Relaxed structures: Mg4STe3

In Mg4STe3, one S atom in 4 was replaced by P, Cl or As. All runs used one cell of 32 atoms, in which the atoms and the lattice relaxed.

Mg4STe3 (Pmm2), relaxed in r2SCAN:
{"group": "Pmm2", "cell": {"a": 4.427, "b": 8.917, "c": 6.203}, "sites": [["Mg", "1a", 0, 0, 0.0065], ["Mg", "1b", 0, 0.5, 0.9454], ["Mg", "2h", 0.5, 0.2737, 0.5099], ["S", "1d", 0.5, 0.5, 0.7431], ["Te", "1c", 0.5, 0, 0.737], ["Te", "2g", 0, 0.2642, 0.2406]]}

Mg4STe3 (Pmm2), relaxed in PBEsol:
{"group": "Pmm2", "cell": {"a": 4.411, "b": 8.889, "c": 6.171}, "sites": [["Mg", "1a", 0, 0, 0.0072], ["Mg", "1b", 0, 0.5, 0.9442], ["Mg", "2h", 0.5, 0.274, 0.5103], ["S", "1d", 0.5, 0.5, 0.7442], ["Te", "1c", 0.5, 0, 0.7362], ["Te", "2g", 0, 0.2648, 0.2404]]}

P substituting for S in Mg4STe3 (Pmm2), 1 in 4, spin-polarized, relaxed in r2SCAN:
{"group": "Fmm2", "cell": {"a": 17.854, "b": 18.008, "c": 12.245}, "sites": [["Mg", "8c", 0, 0.1102, 0.3748], ["Mg", "8c", 0, 0.1219, 0.8607], ["Mg", "8d", 0.1218, 0, 0.1487], ["Mg", "8d", 0.1321, 0, 0.6612], ["Mg", "16e", 0.1258, 0.2484, 0.1204], ["Mg", "16e", 0.2478, 0.1134, 0.3709], ["P", "4a", 0, 0, 0.7529], ["S", "4a", 0, 0, 0.2541], ["S", "8d", 0.2434, 0, 0.2554], ["Te", "8b", 0.25, 0.25, 0.257], ["Te", "8c", 0, 0.2422, 0.2535], ["Te", "16e", 0.1244, 0.1178, 0.0001], ["Te", "16e", 0.1249, 0.1173, 0.5097]]}

P substituting for S in Mg4STe3 (Pmm2), 1 in 4, spin-polarized, relaxed in PBEsol:
{"group": "Fmm2", "cell": {"a": 17.779, "b": 17.961, "c": 12.166}, "sites": [["Mg", "8c", 0, 0.1099, 0.3751], ["Mg", "8c", 0, 0.1208, 0.8594], ["Mg", "8d", 0.1217, 0, 0.1488], ["Mg", "8d", 0.1312, 0, 0.6627], ["Mg", "16e", 0.1257, 0.2484, 0.12], ["Mg", "16e", 0.2478, 0.1131, 0.3706], ["P", "4a", 0, 0, 0.752], ["S", "4a", 0, 0, 0.2536], ["S", "8d", 0.2432, 0, 0.2548], ["Te", "8b", 0.25, 0.25, 0.2577], ["Te", "8c", 0, 0.2421, 0.2542], ["Te", "16e", 0.1243, 0.1176, 0.9999], ["Te", "16e", 0.125, 0.117, 0.5102]]}

Cl substituting for S in Mg4STe3 (Pmm2), 1 in 4, relaxed in r2SCAN:
32
Lattice="-9.0145 0 -6.1705 9.0353 0 -6.2009 0.0104 -8.9207 -6.1857" pbc="T T T"
Te -2.24 -8.912 -16.938
Te 0.017 -6.567 -13.884
Te 0.017 -2.344 -13.884
Mg -0.001 -8.895 -12.379
Mg 4.533 -8.901 -12.41
Mg -4.096 -4.455 -11.977
Mg 0.167 -4.455 -12.048
Mg 4.474 -4.455 -12.024
Te -2.25 -8.919 -10.752
Te 2.274 -8.868 -10.772
S 2.313 -4.455 -10.756
S 6.644 -4.455 -10.75
Te 2.274 -0.043 -10.772
S -1.954 -4.455 -10.739
Mg -6.766 -6.586 -9.308
Mg -2.228 -6.483 -9.349
Mg 2.278 -6.455 -9.299
Mg 6.742 -6.496 -9.327
Mg 2.278 -2.456 -9.299
Mg -2.228 -2.428 -9.349
Mg 6.742 -2.415 -9.327
Mg -6.766 -2.325 -9.308
Te 0.004 -6.584 -7.664
Te -4.502 -6.538 -7.7
Te -4.502 -2.373 -7.7
Te 0.004 -2.327 -7.664
Te 4.522 -6.546 -7.647
Te 4.522 -2.365 -7.647
Mg -4.503 -0.01 -6.209
Mg 9.014 -0.016 -6.208
Mg -0.357 -4.455 -5.931
Cl 1.721 -4.455 -4.476

Cl substituting for S in Mg4STe3 (Pmm2), 1 in 4, relaxed in PBEsol:
32
Lattice="-8.9581 0 -6.1285 8.9646 0 -6.1379 0.0032 -8.9294 -6.1332" pbc="T T T"
Te -2.245 -8.923 -16.783
Te -0.013 -6.546 -13.767
Te -0.013 -2.373 -13.767
Mg -0.021 -8.897 -12.293
Mg 4.488 -8.898 -12.302
Mg -4.181 -4.46 -11.905
Mg 0.094 -4.46 -11.911
Mg 4.426 -4.46 -11.899
Te 2.236 -8.866 -10.678
S -2.063 -4.46 -10.652
S 2.256 -4.46 -10.673
S 6.6 -4.46 -10.655
Te 2.236 -0.054 -10.678
Te -2.248 -8.926 -10.65
Mg -2.217 -6.493 -9.264
Mg 6.677 -6.496 -9.257
Mg -2.217 -2.427 -9.264
Mg 6.677 -2.424 -9.257
Mg -6.731 -6.617 -9.233
Mg 2.236 -6.456 -9.236
Mg 2.236 -2.464 -9.236
Te 0 -6.572 -7.58
Te 4.462 -6.559 -7.571
Te -4.481 -6.535 -7.634
Te -4.481 -2.384 -7.634
Te 4.462 -2.361 -7.571
Te 0 -2.348 -7.58
Mg -4.477 -0.022 -6.164
Mg 8.937 -0.023 -6.165
Mg -0.276 -4.46 -5.814
Cl 2.03 -4.46 -4.516
Mg 2.227 -2.303 -3.105

As substituting for S in Mg4STe3 (Pmm2), 1 in 4, spin-polarized, relaxed in r2SCAN:
{"group": "Fmm2", "cell": {"a": 17.881, "b": 18.023, "c": 12.289}, "sites": [["As", "4a", 0, 0, 0.7524], ["Mg", "8c", 0, 0.1099, 0.375], ["Mg", "8c", 0, 0.1247, 0.8637], ["Mg", "8d", 0.1213, 0, 0.1487], ["Mg", "8d", 0.1351, 0, 0.6582], ["Mg", "16e", 0.126, 0.2485, 0.1209], ["Mg", "16e", 0.248, 0.1135, 0.3706], ["S", "4a", 0, 0, 0.2543], ["S", "8d", 0.2422, 0, 0.2556], ["Te", "8b", 0.25, 0.25, 0.2571], ["Te", "8c", 0, 0.2412, 0.2529], ["Te", "16e", 0.1249, 0.1181, 0.0009], ["Te", "16e", 0.1252, 0.1177, 0.5088]]}

As substituting for S in Mg4STe3 (Pmm2), 1 in 4, spin-polarized, relaxed in PBEsol:
{"group": "Fmm2", "cell": {"a": 17.826, "b": 17.978, "c": 12.2}, "sites": [["As", "4a", 0, 0, 0.7515], ["Mg", "8c", 0, 0.1095, 0.3756], ["Mg", "8c", 0, 0.1244, 0.8621], ["Mg", "8d", 0.121, 0, 0.1487], ["Mg", "8d", 0.135, 0, 0.6601], ["Mg", "16e", 0.1261, 0.2483, 0.1204], ["Mg", "16e", 0.2477, 0.1134, 0.3705], ["S", "4a", 0, 0, 0.2539], ["S", "8d", 0.2417, 0, 0.2553], ["Te", "8b", 0.25, 0.25, 0.2577], ["Te", "8c", 0, 0.2406, 0.2531], ["Te", "16e", 0.1248, 0.1178, 0.0002], ["Te", "16e", 0.1252, 0.1174, 0.5097]]}
